Relaxed structures: GeSi2C2Sn

In GeSi2C2Sn, one Si atom in 8 (next to 4 C) was replaced by Al, P or Bi. All runs used one cell of 24 atoms, in which the atoms and the lattice relaxed.

Al substituting for Si (next to 4 C) in GeSi2C2Sn (P3m1), 1 in 8, relaxed in PBEsol (VASP):
{"group": "P3m1", "cell": {"a": 6.976, "c": 8.808}, "sites": [["Al", "1a", 0, 0, 0.4099], ["C", "1a", 0, 0, 0.6347], ["C", "1b", "1/3", "2/3", 0.3511], ["C", "3d", 0.0008, 0.5004, 0.6253], ["C", "3d", 0.35, 0.175, 0.349], ["Ge", "1c", "2/3", "1/3", 0.0032], ["Ge", "3d", 0.1667, 0.3334, 0.013], ["Si", "1b", "1/3", "2/3", 0.1381], ["Si", "3d", 0.3391, 0.1696, 0.137], ["Si", "3d", 0.504, 0.008, 0.4126], ["Sn", "1c", "2/3", "1/3", 0.71], ["Sn", "3d", 0.1662, 0.3325, 0.7141]]}

P substituting for Si (next to 4 C) in GeSi2C2Sn (P3m1), 1 in 8, relaxed in PBEsol (VASP):
24
Lattice="3.4614 -6.2329 0.0277 -6.9227 0 0 0 0.0393 -8.6757" pbc="T T T"
Sn 3.447 -6.181 -6.176
Sn -3.475 -0.009 -6.164
Sn -1.717 -3.095 -6.136
Sn 1.689 -3.095 -6.136
C -1.739 -5.153 -5.414
C 1.711 -5.153 -5.414
C -3.475 -2.057 -5.407
C -0.014 -1.96 -5.349
Si -3.475 -2.06 -3.554
Si -1.711 -5.227 -3.549
Si 1.683 -5.227 -3.549
P -0.014 -1.839 -3.53
C -5.282 -0.92 -3.059
C -1.669 -0.92 -3.059
C -3.475 -4.136 -3.005
C -0.014 -4.655 -2.931
Si -5.241 -1.012 -1.161
Si -1.71 -1.012 -1.161
Si -0.014 -4.26 -1.145
Si -3.475 -4.081 -1.123
Ge -3.475 -6.119 -0.084
Ge -1.684 -3.062 -0.109
Ge 1.656 -3.062 -0.109
Ge -3.475 -0.027 -0.072

Bi substituting for Si (next to 4 C) in GeSi2C2Sn (P3m1), 1 in 8, relaxed in PBEsol (VASP):
{"group": "P3m1", "cell": {"a": 7.161, "c": 8.746}, "sites": [["Bi", "1a", 0, 0, 0.3867], ["C", "1a", 0, 0, 0.647], ["C", "1b", "1/3", "2/3", 0.3514], ["C", "3d", 0.001, 0.5005, 0.628], ["C", "3d", 0.3907, 0.1953, 0.3444], ["Ge", "1c", "2/3", "1/3", 0.9966], ["Ge", "3d", 0.1663, 0.3326, 0.0224], ["Si", "1b", "1/3", "2/3", 0.137], ["Si", "3d", 0.3496, 0.1748, 0.1305], ["Si", "3d", 0.5076, 0.0152, 0.4139], ["Sn", "1c", "2/3", "1/3", 0.7063], ["Sn", "3d", 0.1681, 0.3362, 0.7191]]}
